Relaxed structures from a DFT study of interstitial Si in HfO2 (P42/nmc)

They can include metastable forms and reference structures, such as a clean host or a free molecule. Learned potentials proposed many of the starting structures, and made any amorphous part.

A periodic cell (Hf20O40Si, charge +2), relaxed in r2SCAN:
61
Lattice="3.5764 7.1528 -5.2019 3.5764 7.1528 5.2019 7.1528 -3.5764 -5.2019" pbc="T T T"
O 9.822 2.525 -8.237
O 8.098 4.252 -7.545
Hf 6.318 4.532 -6.584
Hf 9.84 4.357 -6.471
O 10.186 2.529 -5.723
O 9.956 6.195 -5.599
O 6.142 6.252 -5.373
O 6.092 2.831 -5.347
O 8.035 1.213 -5.224
O 8.082 7.857 -5.072
O 8.107 4.464 -5.021
O 11.572 8.022 -5.001
O 4.154 4.471 -4.764
Hf 11.56 6.23 -4.031
Hf 11.609 9.873 -3.997
Hf 4.398 2.652 -3.864
Hf 7.807 2.844 -3.863
Hf 8.04 6.191 -3.868
Hf 8.272 9.515 -3.943
Hf 4.572 6.178 -3.848
Si 7.666 -1.539 -3.707
O 9.713 2.387 -3.237
O 6.217 -1.151 -2.976
O 9.835 5.886 -3.021
O 2.598 2.594 -2.87
O 6.163 2.615 -2.78
O 6.286 6.179 -2.784
O 6.653 9.827 -2.661
O 9.811 9.872 -2.748
O 11.451 7.937 -2.514
O 4.513 0.831 -2.435
O 8.073 0.871 -2.391
O 7.98 4.351 -2.366
O 8.16 7.859 -2.44
O 4.512 8.053 -2.404
O 4.49 4.396 -2.28
O 8.048 12.002 -2.049
Hf 2.565 4.494 -1.67
Hf 2.755 0.844 -1.38
Hf 6.336 0.844 -1.35
Hf 9.826 4.556 -1.327
Hf 6.308 8.052 -1.264
Hf 6.258 4.445 -1.241
Hf 9.844 8.195 -1.232
Hf 6.292 11.644 -1.109
O 2.779 2.677 -0.352
O 9.495 2.737 -0.45
O 9.678 6.342 -0.4
O 6.248 2.61 -0.223
O 6.185 6.228 -0.231
O 6.169 9.788 -0.219
O 7.921 4.509 0.245
O 7.974 8.09 0.17
O 4.501 7.99 0.263
O 0.503 0.802 0.37
O 4.422 4.286 0.64
Hf 2.238 3.936 1.211
Hf 8.045 6.304 1.18
Hf 4.53 6.225 1.345
O 6.391 6.204 2.365
O 4.472 7.783 2.959

A periodic cell (Hf20O40Si, charge +4), relaxed in r2SCAN:
61
Lattice="3.5764 7.1528 -5.2019 3.5764 7.1528 5.2019 7.1528 -3.5764 -5.2019" pbc="T T T"
O 9.721 2.565 -7.864
O 8.031 4.516 -7.525
Hf 6.248 4.559 -6.46
Hf 9.781 4.488 -6.431
O 6.275 6.63 -5.751
O 6.281 2.661 -5.371
O 9.798 2.689 -5.364
O 9.82 6.295 -5.336
O 13.474 9.899 -5.28
O 11.657 8.116 -4.956
O 8.139 0.841 -4.921
O 4.592 4.534 -4.936
O 7.936 4.53 -4.928
O 4.512 8.014 -4.703
O 7.969 8.048 -4.734
Si 6.24 8.022 -4.555
Hf 4.643 2.667 -3.951
Hf 8.037 2.698 -3.976
Hf 11.611 6.33 -3.981
Hf 7.851 -0.843 -3.8
Hf 8.25 6.205 -3.773
Hf 11.611 9.831 -3.796
Hf 4.25 6.171 -3.731
Hf 8.239 9.889 -3.749
O 6.252 6.744 -3.31
O 6.248 9.298 -3.298
O 2.73 2.711 -3.085
O 6.17 -0.916 -2.74
O 6.386 2.664 -2.742
O 9.677 2.655 -2.736
O 9.939 6.205 -2.74
O 9.913 9.89 -2.669
O 4.619 0.954 -2.433
O 8.114 0.64 -2.3
O 4.524 4.51 -2.331
O 7.966 4.668 -2.312
O 11.618 7.949 -2.322
O 7.98 11.55 -2.338
O 4.352 7.957 -2.206
O 8.157 8.02 -2.233
Hf 2.676 0.882 -2.045
Hf 6.328 0.867 -1.308
Hf 2.669 4.383 -1.26
Hf 9.76 4.471 -1.301
Hf 6.249 8.021 -1.316
Hf 6.239 4.321 -1.193
Hf 9.879 8.012 -1.235
Hf 6.268 11.751 -1.187
O 2.604 2.28 -0.542
O 6.207 6.178 -0.483
O 6.266 9.879 -0.487
O 6.175 2.595 -0.086
O 9.843 6.208 -0.134
O 4.309 4.369 0.268
O 7.996 4.388 0.25
O 7.971 8.019 0.295
O 4.527 8.055 0.322
Hf 8.067 6.181 1.232
Hf 4.282 6.249 1.265
O 6.208 6.188 2.117
O 4.317 7.89 2.803

A periodic cell (Hf20O40Si), relaxed in r2SCAN:
61
Lattice="3.5764 7.1528 -5.2019 3.5764 7.1528 5.2019 7.1528 -3.5764 -5.2019" pbc="T T T"
O 9.966 2.579 -8.074
O 8.225 4.601 -7.528
Hf 6.454 4.478 -6.516
Hf 10.007 4.561 -6.497
O 6.095 6.256 -5.626
O 13.301 9.847 -5.602
O 9.849 2.77 -5.509
O 6.197 2.753 -5.399
O 9.761 6.318 -5.397
O 8.052 1.019 -5.023
O 8.014 4.464 -4.966
O 11.559 8.121 -4.986
O 4.199 4.446 -4.862
O 7.274 -2.604 -4.72
O 7.831 8.17 -4.693
Hf 8.025 -0.835 -4.052
Hf 4.495 6.36 -4.078
Hf 11.627 6.356 -3.966
Hf 11.853 9.876 -3.995
Hf 8.12 2.692 -3.884
Hf 4.55 2.725 -3.838
Hf 8.022 6.079 -3.796
Hf 8.432 9.992 -3.769
Si 6.403 8.141 -3.71
O 6.379 9.8 -3.193
O 6.1 5.465 -3.115
O 9.892 2.448 -2.978
O 6.364 -0.832 -2.803
O 6.363 2.546 -2.825
O 9.802 6.308 -2.786
O 10.182 9.954 -2.795
O 11.735 7.98 -2.451
O 8.155 0.802 -2.42
O 8.12 4.396 -2.357
O 4.608 8.016 -2.284
O 8.196 11.513 -2.281
O 4.555 0.809 -2.178
O 4.369 3.947 -2.137
O 8.238 8.535 -2.072
Hf 2.674 0.922 -1.471
Hf 6.434 0.889 -1.357
Hf 6.218 4.406 -1.356
Hf 6.369 11.677 -1.355
Hf 2.689 4.542 -1.259
Hf 10.026 8.178 -1.328
Hf 9.81 4.657 -1.228
Hf 6.39 8.079 -1.111
O 2.201 2.671 -0.578
O 5.965 9.907 -0.465
O 6.081 6.2 -0.432
O 6.209 2.652 -0.201
O 9.715 6.499 -0.233
O 7.999 4.537 0.25
O 4.356 4.449 0.323
O 4.41 8.086 0.316
O 7.823 8.066 0.447
Hf 4.497 6.302 1.263
Hf 8.169 6.286 1.386
O 6.221 9.493 2.09
O 6.301 6.245 2.225
O 4.369 7.867 2.952

A periodic cell (Hf20O40Si, charge -2), relaxed in r2SCAN:
61
Lattice="3.5764 7.1528 -5.2019 3.5764 7.1528 5.2019 7.1528 -3.5764 -5.2019" pbc="T T T"
O 9.778 2.427 -8.088
O 8.371 4.526 -7.615
Hf 6.504 4.524 -6.678
Hf 9.976 4.185 -6.383
O 7.941 -1.464 -5.831
O 9.943 6.145 -5.791
O 10.061 2.417 -5.468
O 5.969 2.856 -5.443
O 6.181 6.088 -5.306
O 7.921 1.168 -5.18
O 8.13 4.366 -5.04
O 11.582 7.966 -5.022
O 8.037 7.872 -4.917
O 4.013 4.396 -4.672
Si 7.544 -2.465 -4.385
Hf 11.622 6.245 -4.036
Hf 11.66 9.739 -4.035
Hf 8.413 -0.334 -3.893
Hf 8.026 6.118 -3.925
Hf 8.159 9.694 -3.932
Hf 4.435 2.603 -3.771
Hf 8.059 2.765 -3.759
Hf 4.682 5.948 -3.661
O 6.314 -0.163 -3.26
O 9.85 5.863 -3.173
O 9.881 2.762 -2.985
O 2.539 2.704 -2.815
O 6.238 2.695 -2.839
O 6.442 10.011 -2.753
O 9.914 9.951 -2.794
O 6.431 6.091 -2.71
O 11.36 7.935 -2.484
O 8.005 4.327 -2.358
O 8.067 8.092 -2.405
O 8.159 1.063 -2.34
O 4.343 1.154 -2.167
O 4.546 7.609 -2.158
O 4.447 4.41 -2.118
O 8.148 11.897 -2.056
Hf 2.443 4.415 -1.488
Hf 9.885 4.47 -1.5
Hf 6.237 0.82 -1.432
Hf 6.342 7.971 -1.235
Hf 9.732 8.217 -1.217
Hf 6.358 11.605 -1.192
Hf 2.6 0.975 -1.077
Hf 6.259 4.394 -1.118
O 9.149 6.315 -0.729
O 9.493 2.684 -0.447
O 6.098 9.737 -0.286
O 6.223 2.503 -0.246
O 6.261 6.274 -0.204
O 2.986 2.894 -0.127
O 7.797 4.363 0.295
O 7.928 8.099 0.319
O 4.429 7.963 0.351
O 4.924 4.386 0.585
Hf 8.23 6.14 1.143
Hf 4.645 6.194 1.412
O 6.532 6.141 2.353
O 4.633 7.638 2.943

A periodic cell (Hf20O40Si, charge +1, atomic moments summing to 0.7 μB), relaxed in r2SCAN:
61
Lattice="3.5764 7.1528 -5.2019 3.5764 7.1528 5.2019 7.1528 -3.5764 -5.2019" pbc="T T T"
O 9.942 2.6 -8.06
O 8.158 4.526 -7.519
Hf 6.381 4.494 -6.487
Hf 9.948 4.54 -6.496
O 6.147 6.278 -5.579
O 6.068 2.721 -5.472
O 9.857 2.762 -5.47
O 13.288 9.884 -5.541
O 9.751 6.317 -5.405
O 7.992 1.074 -5.038
O 11.606 8.101 -5.002
O 7.98 4.459 -4.939
O 4.287 4.524 -4.846
O 7.932 8.201 -4.798
O 7.492 -2.584 -4.745
Hf 7.935 -0.692 -4.051
Hf 11.626 6.362 -3.952
Si 6.444 8.202 -4.007
Hf 11.821 9.871 -3.957
Hf 4.531 2.738 -3.877
Hf 8.143 2.732 -3.854
Hf 4.568 6.378 -3.936
Hf 8.078 6.127 -3.783
Hf 8.4 10.038 -3.831
O 6.358 9.704 -3.24
O 9.888 2.434 -2.933
O 6.358 2.564 -2.858
O 6.225 5.655 -2.949
O 6.321 -0.884 -2.811
O 9.875 6.262 -2.789
O 10.078 9.866 -2.801
O 8.144 0.753 -2.409
O 11.706 8.007 -2.432
O 8.162 4.384 -2.336
O 8.14 11.458 -2.278
O 4.548 0.811 -2.235
O 4.418 4.065 -2.187
O 4.57 7.914 -2.23
O 8.096 8.075 -2.219
Hf 2.659 0.919 -1.519
Hf 6.399 0.896 -1.354
Hf 9.954 8.16 -1.362
Hf 6.271 4.432 -1.325
Hf 2.703 4.549 -1.288
Hf 6.348 11.721 -1.288
Hf 9.847 4.635 -1.189
Hf 6.318 8.047 -1.124
O 2.237 2.693 -0.544
O 6.122 9.892 -0.449
O 6.111 6.203 -0.321
O 6.247 2.664 -0.211
O 9.75 6.479 -0.209
O 4.366 4.47 0.298
O 8.024 4.539 0.273
O 4.433 8.112 0.31
O 7.809 8.056 0.412
Hf 4.475 6.331 1.267
Hf 8.098 6.291 1.378
O 6.226 9.57 2.126
O 6.265 6.217 2.28
O 4.372 7.857 2.915

A periodic cell (Hf20O40Si, charge +3, atomic moments summing to 0.7 μB), relaxed in r2SCAN:
61
Lattice="3.5764 7.1528 -5.2019 3.5764 7.1528 5.2019 7.1528 -3.5764 -5.2019" pbc="T T T"
O 9.686 2.571 -7.86
O 8.035 4.568 -7.529
Hf 6.241 4.532 -6.441
Hf 9.763 4.5 -6.448
O 6.338 6.625 -5.744
O 6.265 2.628 -5.379
O 9.81 2.711 -5.375
O 9.81 6.29 -5.335
O 13.515 9.892 -5.229
O 8.133 0.854 -4.935
O 7.938 4.487 -4.941
O 4.689 4.567 -4.891
O 11.671 8.057 -4.945
O 4.533 7.986 -4.704
O 7.959 8.075 -4.713
Si 6.246 8.029 -4.539
Hf 4.584 2.653 -4.013
Hf 8.036 2.673 -3.939
Hf 11.545 6.296 -3.905
Hf 11.612 9.816 -3.861
Hf 7.858 -0.853 -3.842
Hf 8.22 6.192 -3.839
Hf 4.256 6.17 -3.679
Hf 8.24 9.888 -3.683
O 6.267 6.758 -3.293
O 6.23 9.299 -3.291
O 2.716 2.699 -3.094
O 6.337 2.658 -2.775
O 9.736 2.675 -2.77
O 6.213 -0.914 -2.736
O 9.863 6.239 -2.732
O 9.96 9.913 -2.661
O 8.163 0.613 -2.36
O 4.62 0.935 -2.433
O 7.918 4.708 -2.366
O 4.5 4.502 -2.295
O 11.616 7.915 -2.321
O 7.999 11.565 -2.299
O 4.345 7.938 -2.207
O 8.157 8.111 -2.217
Hf 2.677 0.88 -2.034
Hf 6.402 0.926 -1.324
Hf 9.676 4.404 -1.322
Hf 6.25 8.028 -1.301
Hf 6.273 4.271 -1.205
Hf 2.68 4.381 -1.237
Hf 9.887 7.985 -1.241
Hf 6.229 11.786 -1.201
O 2.569 2.285 -0.54
O 6.082 6.147 -0.509
O 6.439 9.91 -0.509
O 9.846 6.192 -0.136
O 6.135 2.59 -0.029
O 4.228 4.341 0.311
O 7.985 4.42 0.253
O 7.92 7.965 0.292
O 4.597 8.094 0.299
Hf 4.333 6.253 1.196
Hf 8.107 6.183 1.291
O 6.207 6.211 2.107
O 4.306 7.97 2.771

A periodic cell (Hf20O40Si, charge +2), relaxed in r2SCAN:
61
Lattice="3.5764 7.1528 -5.2019 3.5764 7.1528 5.2019 7.1528 -3.5764 -5.2019" pbc="T T T"
O 9.909 2.627 -8.007
Hf 11.547 6.34 -7.69
O 8.147 4.503 -7.556
Hf 6.397 4.357 -6.457
Hf 9.808 4.127 -6.381
O 10.131 6.125 -5.877
O 9.779 2.429 -5.363
O 6.258 2.647 -5.367
O 6.339 6.119 -5.391
O 13.367 9.678 -5.375
O 4.447 4.372 -5.03
Si 7.952 -1.016 -4.921
O 7.848 0.775 -4.874
O 8.189 4.367 -4.937
O 8.085 8 -4.882
O 11.284 8.027 -4.776
Hf 11.579 6.14 -4.077
Hf 4.496 6.171 -3.903
Hf 8.01 6.154 -3.885
Hf 11.668 9.727 -3.887
Hf 8.091 2.475 -3.849
Hf 4.563 2.622 -3.827
Hf 8.141 9.791 -3.813
O 9.803 6.444 -3.101
O 6.331 10.243 -3.072
O 6.033 -0.292 -2.953
O 9.936 2.6 -2.809
O 6.317 2.66 -2.773
O 6.311 6.286 -2.788
O 9.886 9.847 -2.764
O 4.605 4.473 -2.44
O 8.104 4.46 -2.387
O 8.278 11.689 -2.401
O 4.474 7.885 -2.299
O 7.985 8.215 -2.252
O 11.652 8.248 -2.223
O 4.267 1.421 -2.117
O 8.088 1.174 -2.039
Hf 2.794 4.368 -1.484
Hf 2.57 0.671 -1.35
Hf 6.34 4.366 -1.35
Hf 9.883 8.1 -1.37
Hf 9.851 4.217 -1.342
Hf 6.534 11.625 -1.349
Hf 6.091 1.034 -1.17
Hf 6.312 7.795 -1.181
O 5.825 9.774 -0.692
O 2.22 2.6 -0.632
O 10.034 6.157 -0.567
O 6.276 6.033 -0.168
O 6.273 2.788 -0.122
O 0.867 0.672 0.052
O 4.346 4.301 0.155
O 8.248 4.424 0.224
O 4.457 7.812 0.23
O 7.857 8.001 0.328
Hf 4.51 6.057 1.244
Hf 8.053 6.13 1.284
O 6.219 10.208 1.928
O 6.351 6.353 2.357
O 4.455 8.123 2.741

A periodic cell (Hf20O40Si, charge +1, atomic moments summing to 0.8 μB), relaxed in r2SCAN:
61
Lattice="3.5764 7.1528 -5.2019 3.5764 7.1528 5.2019 7.1528 -3.5764 -5.2019" pbc="T T T"
O 9.801 2.529 -8.039
O 8.221 4.435 -7.636
Hf 6.412 4.537 -6.618
Hf 9.885 4.189 -6.374
O 10.137 6.139 -5.814
O 9.978 2.33 -5.499
O 13.291 9.9 -5.475
O 6.051 2.894 -5.362
O 6.121 6.229 -5.346
O 7.877 1.091 -5.208
O 8.119 4.451 -5.091
O 8.142 7.743 -5.077
O 11.623 8.043 -5.007
O 4.047 4.452 -4.62
Hf 11.511 6.207 -4.097
Hf 4.39 6.306 -3.986
Hf 8.257 9.465 -3.983
Hf 11.62 9.84 -3.984
Hf 7.853 2.776 -3.894
Hf 4.417 2.645 -3.799
Hf 7.866 6.129 -3.815
Si 7.794 -1.354 -3.708
O 6.324 -0.734 -3.204
O 9.761 5.753 -3.218
O 9.785 2.691 -3.05
O 2.546 2.539 -2.879
O 6.201 2.572 -2.813
O 6.071 6.224 -2.786
O 9.848 9.891 -2.742
O 6.751 9.888 -2.624
O 8.111 7.818 -2.485
O 11.355 7.835 -2.545
O 4.495 0.895 -2.411
O 8.19 1.004 -2.375
O 7.853 4.405 -2.389
O 4.433 8.15 -2.434
O 4.413 4.203 -2.126
O 8.096 12.059 -1.947
Hf 2.457 4.311 -1.636
Hf 6.367 0.796 -1.454
Hf 9.792 4.471 -1.462
Hf 2.79 0.853 -1.341
Hf 6.305 8.028 -1.31
Hf 6.167 4.408 -1.183
Hf 9.781 8.199 -1.197
Hf 6.317 11.58 -1.08
O 9.489 6.272 -0.618
O 2.934 2.642 -0.289
O 6.242 2.548 -0.231
O 6.247 6.241 -0.232
O 6.083 9.724 -0.238
O 7.896 4.423 0.225
O 4.43 7.883 0.229
O 7.984 8.109 0.159
O 0.565 1.004 0.318
O 4.599 4.33 0.724
Hf 8.09 6.247 1.114
Hf 2.386 4.121 1.199
Hf 4.605 6.26 1.464
O 6.447 6.238 2.384
O 4.524 7.834 2.972

A periodic cell (Hf20O40Si), relaxed in r2SCAN:
61
Lattice="3.5764 7.1528 -5.2019 3.5764 7.1528 5.2019 7.1528 -3.5764 -5.2019" pbc="T T T"
O 10.014 2.62 -8.004
Hf 11.578 6.381 -7.936
O 8.183 4.424 -7.545
O 8.169 1.161 -7.329
Hf 6.403 4.235 -6.493
Hf 9.83 4.134 -6.368
O 9.84 6.083 -5.613
O 6.516 6.014 -5.459
O 9.803 2.404 -5.372
O 6.128 2.54 -5.395
O 13.31 9.778 -5.385
Si 8.057 -0.986 -5.211
O 4.448 4.415 -5.024
O 8.147 4.203 -4.942
O 7.804 0.71 -4.76
O 8.091 7.952 -4.815
O 11.25 8 -4.71
Hf 11.649 6.12 -4.074
Hf 8.109 6.031 -3.972
Hf 4.589 6.167 -3.907
Hf 8.157 2.469 -3.77
Hf 4.598 2.655 -3.816
Hf 11.759 9.716 -3.847
Hf 8.155 9.782 -3.827
O 6.331 10.346 -3.153
O 9.877 6.335 -2.954
O 6.024 -0.416 -2.903
O 6.4 6.384 -2.875
O 9.979 2.613 -2.802
O 6.367 2.674 -2.801
O 9.931 9.833 -2.815
O 8.155 4.442 -2.412
O 4.709 4.482 -2.428
O 8.268 11.655 -2.37
O 4.471 7.981 -2.332
O 7.992 8.411 -2.176
O 4.343 1.384 -2.11
O 8.066 1.155 -2.022
Hf 2.916 4.382 -1.487
Hf 2.664 0.589 -1.36
Hf 9.921 7.982 -1.38
Hf 6.444 4.327 -1.281
Hf 9.954 4.623 -1.304
Hf 6.493 11.718 -1.331
Hf 6.336 7.857 -1.201
Hf 6.106 0.93 -1.126
O 5.725 9.837 -0.747
O 2.494 2.582 -0.589
O 8.937 6.378 -0.585
O 6.172 2.693 -0.18
O 6.187 6.074 -0.239
O 1.029 0.484 -0.062
O 4.422 4.337 0.177
O 4.402 7.834 0.203
O 7.998 4.336 0.296
O 7.475 8.138 0.521
Hf 8.016 6.163 1.193
Hf 4.539 6.072 1.255
O 6.251 10.306 1.934
O 6.332 6.289 2.352
O 4.58 8.145 2.683

A periodic cell (Hf20O40Si, charge -1, atomic moments summing to 0.7 μB), relaxed in r2SCAN:
61
Lattice="3.5764 7.1528 -5.2019 3.5764 7.1528 5.2019 7.1528 -3.5764 -5.2019" pbc="T T T"
O 10.033 2.488 -8.072
O 8.303 4.53 -7.569
Hf 6.505 4.509 -6.559
Hf 10.04 4.655 -6.425
O 5.953 6.238 -5.696
O 13.376 9.87 -5.599
O 9.782 2.821 -5.531
O 6.223 2.784 -5.441
O 9.886 6.421 -5.387
O 8.065 1.05 -5.019
O 8.021 4.614 -4.975
O 11.652 8.204 -5.016
O 4.12 4.396 -4.82
O 7.762 8.177 -4.77
O 7.145 -2.574 -4.59
Hf 4.475 6.353 -4.142
Hf 8.005 -0.788 -4.028
Hf 8.143 2.809 -3.969
Hf 11.648 6.418 -4.015
Hf 11.932 9.935 -3.953
Hf 4.54 2.713 -3.812
Si 6.343 8.151 -3.788
Hf 8.431 9.994 -3.792
Hf 7.992 6.184 -3.565
O 6.049 5.391 -3.17
O 6.384 9.753 -3.209
O 9.86 2.372 -3.001
O 6.393 2.515 -2.884
O 6.353 -0.815 -2.759
O 10.2 9.967 -2.837
O 9.905 6.279 -2.728
O 11.765 8.017 -2.474
O 8.167 0.709 -2.398
O 8.177 4.282 -2.384
O 4.557 0.794 -2.207
O 4.619 8.03 -2.242
O 8.287 8.451 -2.18
O 8.199 11.465 -2.249
O 4.392 3.858 -2.071
Hf 2.677 0.929 -1.46
Hf 6.453 0.941 -1.374
Hf 6.297 4.453 -1.392
Hf 10.076 8.192 -1.352
Hf 6.353 11.66 -1.341
Hf 2.727 4.557 -1.231
Hf 9.82 4.697 -1.2
Hf 6.427 7.982 -1.148
O 2.115 2.67 -0.602
O 5.971 9.837 -0.498
O 5.857 6.178 -0.414
O 6.177 2.686 -0.227
O 9.76 6.555 -0.188
O 7.984 4.577 0.203
O 4.191 4.429 0.39
O 7.813 8.042 0.419
O 4.313 8.1 0.42
Hf 4.478 6.293 1.308
Hf 8.21 6.295 1.396
O 6.203 9.449 2.091
O 6.337 6.161 2.204
O 4.372 7.748 3.041

A periodic cell (Hf20O40Si, charge -2), relaxed in r2SCAN:
61
Lattice="3.5764 7.1528 -5.2019 3.5764 7.1528 5.2019 7.1528 -3.5764 -5.2019" pbc="T T T"
O 9.785 2.773 -8.108
O 8.083 4.791 -7.258
Hf 9.934 4.414 -6.609
Hf 6.26 4.59 -6.445
Hf 9.953 7.86 -6.355
O 10.176 2.72 -5.578
O 6.008 2.708 -5.489
O 6.298 6.423 -5.377
O 9.891 5.979 -5.321
O 8.046 1.22 -5.13
O 4.441 4.75 -5.127
O 11.82 7.764 -5.117
O 7.809 4.461 -4.75
O 7.345 -2.691 -4.726
O 9.291 7.984 -4.342
Si 6.442 8.393 -4.255
Hf 7.947 -0.735 -4.154
Hf 4.354 2.893 -4.187
Hf 11.744 9.653 -4.139
Hf 8.074 6.396 -3.852
Hf 8.438 9.848 -3.88
Hf 11.433 6.214 -3.794
Hf 4.694 6.478 -3.801
Hf 7.859 2.739 -3.736
Hf 4.538 -0.907 -3.628
O 6.33 9.99 -3.393
O 9.778 2.357 -3.136
O 2.684 2.583 -3.047
O 6.008 2.632 -2.877
O 6.397 -0.948 -2.744
O 10.145 10.014 -2.749
O 4.366 4.557 -2.602
O 6.43 6.061 -2.594
O 9.76 6.152 -2.6
O 11.644 8.056 -2.63
O 7.981 0.866 -2.464
O 8.155 11.586 -2.532
O 7.993 4.149 -2.153
O 4.637 7.925 -2.158
O 8.131 8.129 -2.067
O 4.536 0.635 -1.882
Hf 2.57 0.994 -1.57
Hf 6.279 11.651 -1.537
Hf 6.045 4.354 -1.424
Hf 2.652 4.55 -1.399
Hf 10.003 8.178 -1.395
Hf 9.66 4.624 -1.078
Hf 6.373 7.82 -1.03
O 1.703 2.79 -0.859
O 6.616 9.841 -0.661
O 9.517 2.622 -0.53
O 6.49 2.692 -0.288
O 4.294 4.05 -0.104
O 6.058 5.964 -0.12
O 9.684 6.571 -0.106
O 4.795 8.101 0.42
O 8.197 4.523 0.515
O 7.675 8 0.643
Hf 4.453 6.259 1.308
O 6.213 6.287 2.437
O 4.226 7.814 2.877

A periodic cell (Hf20O40Si, charge -3, atomic moments summing to 0.7 μB), relaxed in r2SCAN:
61
Lattice="3.5764 7.1528 -5.2019 3.5764 7.1528 5.2019 7.1528 -3.5764 -5.2019" pbc="T T T"
O 9.755 2.411 -8.04
O 8.397 4.561 -7.628
Hf 6.536 4.522 -6.69
Hf 10.003 4.13 -6.389
O 7.967 -1.369 -5.885
O 9.998 6.108 -5.824
O 6.024 2.875 -5.372
O 6.277 6.05 -5.307
O 7.962 1.176 -5.165
O 8.197 4.309 -5.052
O 11.523 7.986 -5.009
O 8.118 7.83 -4.893
O 3.915 4.387 -4.68
Si 7.584 -2.552 -4.494
Hf 11.604 6.24 -4.073
Hf 11.676 9.753 -4.033
Hf 8.368 -0.386 -3.908
Hf 8.009 6.053 -3.929
Hf 8.17 9.671 -3.944
Hf 4.468 2.66 -3.715
Hf 8.004 2.746 -3.734
Hf 4.713 5.943 -3.691
O 6.308 -0.193 -3.267
O 9.839 5.872 -3.181
O 9.848 2.733 -2.989
O 2.539 2.712 -2.869
O 6.242 2.644 -2.765
O 9.932 9.971 -2.767
O 6.46 10.103 -2.831
O 6.463 6.202 -2.661
O 11.337 7.93 -2.476
O 7.966 4.343 -2.376
O 8.076 8.194 -2.364
O 8.131 1.032 -2.35
O 4.341 1.129 -2.151
O 4.569 7.659 -2.152
O 4.458 4.375 -2.122
O 8.164 11.932 -2.01
Hf 2.428 4.365 -1.486
Hf 9.876 4.494 -1.504
Hf 6.227 0.805 -1.403
Hf 6.346 7.956 -1.23
Hf 9.74 8.24 -1.202
Hf 6.337 11.616 -1.223
Hf 2.559 0.936 -1.081
Hf 6.252 4.407 -1.088
O 9.125 6.353 -0.725
O 9.408 2.691 -0.481
O 5.964 9.748 -0.4
O 3.011 5.925 -0.28
O 6.224 2.519 -0.233
O 3.038 2.846 -0.163
O 6.26 6.279 -0.163
O 7.805 4.394 0.307
O 7.895 8.162 0.344
O 4.408 7.936 0.368
O 4.956 4.376 0.619
Hf 8.193 6.185 1.158
Hf 4.607 6.179 1.419
O 6.516 6.156 2.376
O 4.603 7.657 2.914

A periodic cell (Hf20O40Si, charge -4), relaxed in r2SCAN:
61
Lattice="3.5764 7.1528 -5.2019 3.5764 7.1528 5.2019 7.1528 -3.5764 -5.2019" pbc="T T T"
O 9.661 2.896 -7.91
O 10.237 6.251 -7.895
O 8.227 5.083 -7.079
Hf 10.082 4.536 -6.577
Hf 6.327 4.565 -6.47
Hf 9.755 7.965 -5.983
O 5.774 6.315 -5.701
O 13.211 9.687 -5.399
O 6.34 -0.796 -5.298
O 9.883 2.884 -5.292
O 7.886 1.166 -5.051
O 9.691 6.078 -5.124
O 11.796 7.689 -5.059
O 7.569 4.319 -4.758
Hf 4.378 2.632 -4.294
Si 7.086 8.216 -4.305
Hf 8.233 -1.045 -4.172
Hf 4.397 6.193 -4.026
Hf 11.61 9.625 -4.007
Hf 11.559 6.133 -3.762
Hf 8.441 10.241 -3.788
Hf 7.987 2.64 -3.655
O 9.699 8.385 -3.691
Hf 4.799 -0.9 -3.642
Hf 8.132 5.966 -3.637
O 5.993 2.897 -3.145
O 6.103 5.858 -2.987
O 10.271 10.63 -2.939
O 9.8 2.755 -2.753
O 9.947 5.926 -2.602
O 4.041 4.482 -2.54
O 4.649 7.926 -2.462
O 11.727 8.024 -2.501
O 4.692 0.767 -2.129
O 7.752 1.353 -2.086
O 7.888 4.347 -2.118
O 8.104 7.138 -1.886
Hf 5.84 4.379 -1.567
Hf 2.732 0.907 -1.524
Hf 6.169 11.61 -1.468
Hf 9.917 7.891 -1.439
Hf 6.341 7.768 -1.319
Hf 2.537 4.725 -1.175
Hf 9.699 4.419 -1.102
O 6.576 9.703 -0.865
O 1.979 2.775 -0.847
O 9.345 9.694 -0.784
O 5.876 6.04 -0.368
O 6.342 2.817 -0.284
O 4.241 4.319 -0.016
O 4.607 8.155 0.144
O 7.899 11.617 0.087
O 0.433 0.768 0.282
O 7.818 7.847 0.426
O 8.342 4.507 0.537
Hf 4.514 6.347 1.345
O 2.531 3.567 1.908
O 6.295 9.461 1.967
O 6.381 6.346 2.185
O 4.534 4.68 2.752
O 4.465 7.861 2.772

A periodic cell (Hf20O40Si, charge +4), relaxed in HSE06:
61
Lattice="3.5764 7.1528 -5.2019 3.5764 7.1528 5.2019 7.1528 -3.5764 -5.2019" pbc="T T T"
O 9.725 2.571 -7.844
O 8.037 4.515 -7.549
Hf 6.25 4.558 -6.466
Hf 9.781 4.49 -6.436
O 6.278 6.631 -5.728
O 6.285 2.658 -5.357
O 9.793 2.691 -5.349
O 9.818 6.297 -5.322
O 13.468 9.902 -5.258
O 4.595 4.54 -4.953
O 11.653 8.119 -4.972
O 8.137 0.838 -4.938
O 7.935 4.525 -4.943
O 4.521 8.013 -4.715
O 7.96 8.05 -4.74
Si 6.241 8.023 -4.558
Hf 4.635 2.668 -3.956
Hf 8.036 2.692 -3.97
Hf 11.611 6.329 -3.985
Hf 7.85 -0.849 -3.795
Hf 8.247 6.207 -3.771
Hf 11.612 9.83 -3.787
Hf 4.254 6.176 -3.726
Hf 8.235 9.886 -3.742
O 6.253 6.754 -3.304
O 6.247 9.292 -3.294
O 2.726 2.715 -3.065
O 6.167 -0.911 -2.724
O 6.381 2.657 -2.725
O 9.683 2.662 -2.72
O 9.939 6.206 -2.723
O 9.911 9.891 -2.651
O 4.613 0.953 -2.455
O 7.971 11.556 -2.352
O 8.121 0.648 -2.309
O 4.53 4.505 -2.348
O 7.959 4.661 -2.322
O 11.614 7.953 -2.347
O 4.347 7.969 -2.226
O 8.162 8.019 -2.25
Hf 2.676 0.88 -2.024
Hf 6.325 0.866 -1.313
Hf 2.669 4.377 -1.26
Hf 9.761 4.468 -1.306
Hf 6.251 8.025 -1.317
Hf 6.236 4.308 -1.185
Hf 9.878 8.01 -1.239
Hf 6.269 11.761 -1.178
O 2.609 2.277 -0.52
O 6.205 6.173 -0.469
O 6.275 9.886 -0.47
O 6.18 2.588 -0.066
O 9.842 6.204 -0.123
O 7.998 4.383 0.232
O 4.311 4.365 0.251
O 7.973 8.016 0.275
O 4.527 8.057 0.298
Hf 8.065 6.178 1.228
Hf 4.291 6.247 1.258
O 6.212 6.184 2.137
O 4.32 7.896 2.778
